Crystal record: SrPdF6 (R-3m)

The starting structure is a calculated one from the Alexandria database (agm002149005).

Structure relaxed by r2SCAN in the program VASP. Relaxed separately: the hybrid HSE06 (VASP), PBEsol (Quantum ESPRESSO) and the machine-learned potential PET-MAD-S 1.6.

Computing times, on virtual CPUs of a shared Intel Xeon server
Method | k-points | One run
r2SCAN (VASP) | 6×6×6 | not given
r2SCAN (GPAW) | 6×6×6 | 5.7 min on 2 CPUs
PBEsol (Quantum ESPRESSO) | 6×6×6 | not given
GLLB-SC (GPAW) | 6×6×6 | 89 s on 2 CPUs
HSE06 (VASP) | 3×3×3 | not given
r2SCAN0 (VASP) | 3×3×3 | not given
PET-MAD-S 1.6 | n/a | under 1 s on 1 CPU
PBEsol+DMFT (w2dynamics) | 8×8×8 | not given
One run is the wall time to compute the 8-atom cell from scratch, at fixed geometry with those k-points, plus any analysis of its bands, orbitals and charges, which differs between methods. Semilocal runs correct the energies, forces and stresses of HSE06 (VASP) for a coarse k-mesh, and a single run's time leaves them out. DMFT's k-points and times are for primitive cells, which can have fewer atoms, and one run covers its bands and all the iterations of its loop.

The HSE06 k-mesh is coarse, which can put its gap about 0.05 eV off.

Trigonal, R-3m (No. 166, hexagonal axes), with a = 7.225 Å, c = 6.933 Å
F 18h (0.4284, 0.2142, 0.007)
Sr 3a (0, 0, 0)
Pd 3b (0, 0, 1/2)

Pd has 6 F at 1.92 Å.

Property | r2SCAN | HSE06 | PBEsol | PET-MAD-S 1.6
Band gap (eV) | 2.36 | 4.31 | 1.87 | n/a
Formation energy (eV/atom) | −2.583 | −2.418 | −2.321 | −2.589
Volume per atom (Å³) | 13.06 | 13.35 | 13.07 | 13.08
Bulk modulus (GPa) | n/a | n/a | n/a | 64
Harmonic-mean hole mass (m_e) | 4.45 | n/a | n/a | n/a

In r2SCAN the gap is indirect; the valence edge is mainly F p and Pd d; the conduction edge is mainly Pd d and F p. Dynamical mean-field theory (PBEsol+DMFT in w2dynamics; U = 5.2 eV and J = 0.7 eV on Pd d; a static U of 12 eV on F p) describes the paramagnet at 600 K. Such results depend on U and J, and a gap is typically 0.6 eV off. The paramagnet is an insulator, whose states are 75% Pd d just below the gap and 65% just above. It has a gap of about 3.0 eV and no large unscreened d moment.

At 0 K, PET-MAD-S 1.6 finds it unstable, with imaginary vibration at the zone centre (down to 96i cm⁻¹).